Relaxed structures: Ti2AlC

In Ti2AlC, every Ti atom was replaced by Zr or Nb. Each began in the structure of Ti2AlC, and the atoms and the lattice relaxed within its symmetry.

Zr2AlC (P63/mmc), held on the lattice of Ti2AlC, relaxed in r2SCAN (VASP):
{"group": "P6_3/mmc", "cell": {"a": 3.058, "c": 13.71}, "sites": [["Al", "2d", "1/3", "2/3", 0.75], ["C", "2a", 0, 0, 0], ["Zr", "4f", "1/3", "2/3", 0.093]]}

Zr2AlC (P63/mmc), held on the lattice of Ti2AlC, relaxed in PBE (VASP):
{"group": "P6_3/mmc", "cell": {"a": 3.067, "c": 13.735}, "sites": [["Al", "2d", "1/3", "2/3", 0.75], ["C", "2a", 0, 0, 0], ["Zr", "4f", "1/3", "2/3", 0.0929]]}
